Relaxed structures: Sb2Te3

In Sb2Te3, one Sb atom in 14 was replaced by Mn, Co or Ni. All runs used one cell of 35 atoms, in which the atoms and the lattice relaxed.

Sb2Te3 (R-3m), relaxed in rVV10:
{"group": "R-3m", "cell": {"a": 4.39, "c": 30.693}, "sites": [["Sb", "6c", 0, 0, 0.399], ["Te", "3a", 0, 0, 0], ["Te", "6c", 0, 0, 0.2117]]}

Mn substituting for Sb in Sb2Te3 (R-3m), 1 in 14, spin-polarized, relaxed in r2SCAN+rVV10:
{"group": "R3", "cell": {"a": 11.255, "c": 30.861}, "sites": [["Mn", "3a", 0, 0, 0.6792], ["Sb", "3a", 0, 0, 0.8883], ["Sb", "9b", 0.0482, 0.8093, 0.5548], ["Sb", "9b", 0.0488, 0.8075, 0.3507], ["Sb", "9b", 0.1415, 0.4298, 0.8893], ["Sb", "9b", 0.1432, 0.426, 0.6841], ["Te", "3a", 0, 0, 0.0725], ["Te", "3a", 0, 0, 0.2849], ["Te", "3a", 0, 0, 0.4989], ["Te", "9b", 0.0447, 0.8187, 0.7342], ["Te", "9b", 0.0451, 0.8084, 0.1668], ["Te", "9b", 0.0474, 0.809, 0.9522], ["Te", "9b", 0.142, 0.4279, 0.0725], ["Te", "9b", 0.1429, 0.4282, 0.4996], ["Te", "9b", 0.15, 0.4378, 0.2879]]}

Mn substituting for Sb in Sb2Te3 (R-3m), 1 in 14, spin-polarized, relaxed in rVV10:
{"group": "R3", "cell": {"a": 11.541, "c": 30.565}, "sites": [["Mn", "3a", 0, 0, 0.5357], ["Sb", "3a", 0, 0, 0.7444], ["Sb", "9b", 0.0489, 0.8095, 0.4107], ["Sb", "9b", 0.05, 0.809, 0.2094], ["Sb", "9b", 0.1421, 0.4288, 0.7442], ["Sb", "9b", 0.1422, 0.4258, 0.543], ["Te", "3a", 0, 0, 0.1428], ["Te", "3a", 0, 0, 0.3538], ["Te", "3a", 0, 0, 0.9327], ["Te", "9b", 0.0426, 0.8057, 0.0208], ["Te", "9b", 0.0427, 0.827, 0.5922], ["Te", "9b", 0.0495, 0.8104, 0.8096], ["Te", "9b", 0.1429, 0.4278, 0.3542], ["Te", "9b", 0.1433, 0.4273, 0.9326], ["Te", "9b", 0.1548, 0.4442, 0.1469]]}

Co substituting for Sb in Sb2Te3 (R-3m), 1 in 14, relaxed in r2SCAN+rVV10:
{"group": "R3", "cell": {"a": 11.232, "c": 30.823}, "sites": [["Co", "3a", 0, 0, 0.9605], ["Sb", "3a", 0, 0, 0.1748], ["Sb", "9b", 0.0495, 0.8106, 0.8419], ["Sb", "9b", 0.0521, 0.8106, 0.636], ["Sb", "9b", 0.1413, 0.4257, 0.9702], ["Sb", "9b", 0.1439, 0.4279, 0.1745], ["Te", "3a", 0, 0, 0.3596], ["Te", "3a", 0, 0, 0.5709], ["Te", "3a", 0, 0, 0.7856], ["Te", "9b", 0.0391, 0.8395, 0.0137], ["Te", "9b", 0.0405, 0.804, 0.4526], ["Te", "9b", 0.0499, 0.81, 0.2382], ["Te", "9b", 0.1427, 0.4271, 0.7859], ["Te", "9b", 0.144, 0.4259, 0.3588], ["Te", "9b", 0.1616, 0.4533, 0.5779]]}

Co substituting for Sb in Sb2Te3 (R-3m), 1 in 14, relaxed in rVV10:
{"group": "R3", "cell": {"a": 11.514, "c": 30.524}, "sites": [["Co", "3a", 0, 0, 0.5342], ["Sb", "3a", 0, 0, 0.7446], ["Sb", "9b", 0.05, 0.8108, 0.4116], ["Sb", "9b", 0.0522, 0.8109, 0.2091], ["Sb", "9b", 0.1416, 0.4257, 0.5432], ["Sb", "9b", 0.1437, 0.4282, 0.7438], ["Te", "3a", 0, 0, 0.1424], ["Te", "3a", 0, 0, 0.3542], ["Te", "3a", 0, 0, 0.934], ["Te", "9b", 0.0389, 0.8396, 0.5877], ["Te", "9b", 0.0403, 0.8035, 0.0208], ["Te", "9b", 0.0509, 0.8108, 0.8096], ["Te", "9b", 0.1425, 0.4275, 0.3543], ["Te", "9b", 0.144, 0.426, 0.933], ["Te", "9b", 0.1642, 0.4565, 0.1504]]}

Ni substituting for Sb in Sb2Te3 (R-3m), 1 in 14, spin-polarized, relaxed in r2SCAN+rVV10:
{"group": "R3", "cell": {"a": 11.218, "c": 30.776}, "sites": [["Ni", "3a", 0, 0, 0.4649], ["Sb", "3a", 0, 0, 0.2546], ["Sb", "9b", 0.0437, 0.2375, 0.9198], ["Sb", "9b", 0.0505, 0.2415, 0.125], ["Sb", "9b", 0.1418, 0.7178, 0.4589], ["Sb", "9b", 0.1425, 0.7149, 0.2544], ["Te", "3a", 0, 0, 0.0693], ["Te", "3a", 0, 0, 0.644], ["Te", "3a", 0, 0, 0.8579], ["Te", "9b", 0.0439, 0.2224, 0.5199], ["Te", "9b", 0.0486, 0.239, 0.3101], ["Te", "9b", 0.0491, 0.2397, 0.7365], ["Te", "9b", 0.14, 0.7091, 0.6427], ["Te", "9b", 0.1425, 0.7148, 0.8572], ["Te", "9b", 0.1629, 0.7085, 0.0785]]}

Ni substituting for Sb in Sb2Te3 (R-3m), 1 in 14, spin-polarized, relaxed in rVV10 (doubtful):
{"group": "R3", "cell": {"a": 11.514, "c": 30.463}, "sites": [["Ni", "3a", 0, 0, 0.0361], ["Sb", "3a", 0, 0, 0.8272], ["Sb", "9b", 0.0452, 0.2381, 0.4938], ["Sb", "9b", 0.0497, 0.2412, 0.6948], ["Sb", "9b", 0.143, 0.7157, 0.8271], ["Sb", "9b", 0.1431, 0.7181, 0.0286], ["Te", "3a", 0, 0, 0.2177], ["Te", "3a", 0, 0, 0.4289], ["Te", "3a", 0, 0, 0.6376], ["Te", "9b", 0.0426, 0.2166, 0.0897], ["Te", "9b", 0.0485, 0.239, 0.8843], ["Te", "9b", 0.0504, 0.2403, 0.3048], ["Te", "9b", 0.1373, 0.7069, 0.2176], ["Te", "9b", 0.144, 0.7172, 0.4285], ["Te", "9b", 0.168, 0.7072, 0.6482]]}
